Relaxed structures: HfTiSi2

One point defect at a time was put into HfTiSi2: Ti vacancy (site 1 of 2); Hf vacancy (site 1 of 2); Ti interstitial. The perfect cell has 32 atoms. Its lattice was held, and the atoms relaxed.

HfTiSi2 (Pmc21), relaxed in LDA (VASP):
{"group": "Pmc2_1", "cell": {"a": 3.665, "b": 10.1, "c": 6.632}, "sites": [["Hf", "2a", 0, 0.3077, 0.6751], ["Hf", "2b", 0.5, 0.4377, 0.3297], ["Si", "2a", 0, 0.0456, 0.5401], ["Si", "2a", 0, 0.4398, 0.0462], ["Si", "2b", 0.5, 0.1874, 0.4488], ["Si", "2b", 0.5, 0.2933, 0.9645], ["Ti", "2a", 0, 0.1866, 0.1791], ["Ti", "2b", 0.5, 0.0598, 0.8166]]}

A neutral Ti vacancy (site 1 of 2) in HfTiSi2 (Pmc21), 32-atom cell, relaxed in LDA (VASP):
31
Lattice="-7.3305 0 0 3.6652 0 6.6317 0 10.0996 0" pbc="T T T"
Si -3.7 0.465 0.325
Si 0.035 0.465 0.325
Si -3.671 5.657 0.3
Si 0.006 5.657 0.3
Hf -3.653 3.117 1.16
Hf -0.013 3.117 1.16
Ti -3.635 8.198 1.183
Ti -0.03 8.198 1.183
Ti -1.833 0.606 2.087
Hf -5.498 5.682 2.2
Hf -1.833 5.687 2.192
Si -5.498 8.236 2.944
Si -1.833 8.239 3.011
Si -5.498 2.883 3.063
Si -1.833 2.952 3.076
Si -3.713 9.69 3.506
Si 0.048 9.69 3.506
Si -3.681 4.431 3.619
Si 0.016 4.431 3.619
Ti -3.639 1.898 4.535
Ti -0.026 1.898 4.535
Hf -3.676 7.002 4.476
Hf 0.011 7.002 4.476
Ti -1.833 9.488 5.379
Ti 1.833 9.488 5.421
Hf -1.833 4.405 5.489
Hf 1.833 4.4 5.511
Si 1.833 1.841 6.301
Si -1.833 1.884 6.339
Si 1.833 7.132 6.392
Si -1.833 7.152 6.393

A neutral Hf vacancy (site 1 of 2) in HfTiSi2 (Pmc21), 32-atom cell, relaxed in LDA (VASP):
31
Lattice="-7.3305 0 0 3.6652 0 6.6317 0 10.0996 0" pbc="T T T"
Si -3.665 0.495 0.231
Si 0 0.459 0.299
Si -3.665 5.645 0.31
Si 0 5.616 0.331
Hf -3.665 3.105 1.164
Ti -3.665 8.228 1.184
Ti 0 8.208 1.179
Ti -5.474 0.589 2.095
Ti -1.857 0.589 2.095
Hf -5.484 5.692 2.193
Hf -1.846 5.692 2.193
Si -5.57 2.975 2.982
Si -1.761 2.975 2.982
Si -5.502 8.209 2.987
Si -1.828 8.209 2.987
Si -3.665 4.372 3.609
Si 0 4.438 3.583
Si -3.665 9.642 3.586
Si 0 9.656 3.587
Ti -3.665 1.888 4.482
Hf -3.665 6.971 4.472
Hf 0 6.979 4.496
Ti 0 1.878 4.551
Ti -1.841 9.505 5.412
Ti 1.841 9.505 5.412
Hf -1.829 4.416 5.49
Hf 1.829 4.416 5.49
Si -1.907 1.934 6.385
Si 1.907 1.934 6.385
Si -1.842 7.134 6.397
Si 1.842 7.134 6.397

A neutral Ti interstitial in HfTiSi2 (Pmc21), 32-atom cell, relaxed in LDA (VASP):
33
Lattice="-7.3305 0 0 3.6652 0 6.6317 0 10.0996 0" pbc="T T T"
Si -0.071 0.394 0.132
Si -3.702 5.602 0.346
Si 0.035 5.616 0.33
Si -3.779 0.521 0.522
Hf -3.688 3.116 1.204
Hf 0.012 3.099 1.171
Ti -3.708 8.127 1.198
Ti 0.007 8.187 1.199
Ti -5.692 0.605 2.042
Ti -1.619 0.63 2.078
Hf -1.825 5.626 2.209
Hf -5.507 5.701 2.229
Si -1.774 8.128 2.958
Si -5.515 8.242 3.004
Si -5.496 2.903 3.131
Si -1.794 2.983 3.052
Si -3.418 9.667 3.215
Si 0.027 4.407 3.638
Si -3.681 4.475 3.651
Si -0.002 9.596 3.657
Ti -3.514 1.972 4.47
Hf -0.016 6.914 4.505
Hf -3.692 7.07 4.5
Ti 2.258 0.204 4.588
Ti -0.072 1.865 4.561
Ti -1.852 9.507 5.406
Hf -1.828 4.399 5.5
Hf 1.827 4.4 5.534
Ti 1.342 9.182 5.907
Si -1.852 1.886 6.345
Si 1.79 1.907 6.376
Si -1.849 7.129 6.393
Si 1.836 6.93 6.472
